Crystal record: Cs4HfZrIBr11 (Cm)

Cs4HfZrIBr11 was derived from Cs4HfZrI12 (R-3m; itself made from Cs2HfI6 by substitution) by replacing 91.7% of the I by Br in an ordered pattern.

Structure relaxed by PBEsol in a DFT program. Relaxed separately: the machine-learned potential PET-OMat-S+D3(BJ).

Computing times, on virtual CPUs of a shared Intel Xeon (Granite Rapids) server
Method | k-points | One run
PBEsol | 3×3×3 | 3 min on 2 CPUs
r2SCAN | 3×3×3 | 3.2 min on 1 CPU
PET-OMat-S+D3(BJ) | n/a | under 1 s on 1 CPU
One run is the wall time to compute the 18-atom cell from scratch, at fixed geometry with those k-points, plus any analysis of its bands, orbitals and charges, which differs between methods.

Spin-orbit coupling is left out of the properties listed below, though the crystal holds I. The formation energy's elemental references include the Br2 molecule and the I2 molecule.

Property | Method and value
Band gap (eV) | PBEsol gives 2.43
Formation energy (eV/atom) | PBEsol gives −1.802, PET-OMat-S+D3(BJ) gives −1.939
Volume per atom (Å³) | PBEsol gives 35.73, PET-OMat-S+D3(BJ) gives 36.63
Bulk modulus (GPa) | PET-OMat-S+D3(BJ) gives 11

In PBEsol the gap is nearly direct; the valence edge is mainly I p and Br p; the conduction edge is mainly Zr d.

At 0 K, PET-OMat-S+D3(BJ) finds no imaginary vibration in a supercell of 72 atoms.

The crystal is monoclinic (Cm). Its primitive cell in fractional coordinates:
a, b, c = 7.697, 7.695, 13.303 Å; α, β, γ = 106.82°, 106.82°, 59.99°
Zr 0.5003 0.4984 0.499
Br 0.8624 0.3739 0.6178
Br 0.3818 0.858 0.6215
Br 0.642 0.1204 0.8816
Br 0.1192 0.1204 0.8816
Br 0.3815 0.3739 0.6178
Br 0.3566 0.887 0.1227
Br 0.6189 0.1386 0.3764
Br 0.8767 0.3681 0.1216
Br 0.1379 0.6216 0.3791
Br 0.6196 0.6216 0.3791
Br 0.8791 0.887 0.1227
I 0.1288 0.6158 0.8734
Cs 0.6238 0.6282 0.8758
Cs 0.8721 0.8772 0.6215
Cs 0.1252 0.1254 0.3757
Cs 0.3771 0.375 0.1291
Hf 0.9971 0.0095 0.0037